PdCuCo4 (P4/mmm)

PdCuCo4 was built from PtCuAl4 (P4/mmm; itself made from Al2Cu by substitution) by replacing Pt by Ag, then replacing Ag by Pd, then replacing Al by Co.

How was it computed?
GPAW relaxed the cell in PBE, with GPAW's PBE PAW data sets, plane waves to 650 eV, Gaussian smearing of 0.1 eV. A copy was also relaxed with the machine-learned potential MACE-MPA-0.

Computing times, on virtual CPUs of a shared server
Method | k-points | One run
PBE (GPAW) | 9×9×7 | 1.8 min on 6 CPUs
MACE-MPA-0 | n/a | under 1 s on 1 CPU
One run is the wall time to compute the 6-atom cell from scratch, at fixed geometry with those k-points, plus any analysis of its bands, orbitals and charges, which differs between methods.

A machine-learned potential finds that this structure, once disturbed, distorts and gains at least 547 meV per atom. The density of states is a broadened average over interpolated bands, and can be 20% or more from the value at the Fermi level itself. The spins were started parallel, and another order may lie lower.

Where are the atoms?
The crystal is tetragonal (P4/mmm). Its primitive cell in POSCAR format:
PdCuCo4
1.0
4.1458 0 0
0 4.1458 0
0 0 5.2284
Co Cu Pd
4 1 1
Direct
0.5 0 0.2233
0 0.5 0.2233
0.5 0 0.7767
0 0.5 0.7767
0 0 0
0 0 0.5

What does the calculation predict?
Property | Method and value
Formation energy (eV/atom) | MACE-MPA-0 gives 0.719
Spin moment per atom (μB) | PBE gives 1.33
Volume per atom (Å³) | PBE gives 14.98, MACE-MPA-0 gives 15.00
Density of states at E_F (states/eV per atom) | PBE gives 1.41

It has no band gap in PBE, and the states at the Fermi level are mainly Co d. The force field EAM has no result, as its cell changes shape by over a third as it relaxes.

What is known of its stability?
At 0 K, MACE-MPA-0 finds it unstable, with imaginary vibration at the zone centre (down to 115i cm⁻¹).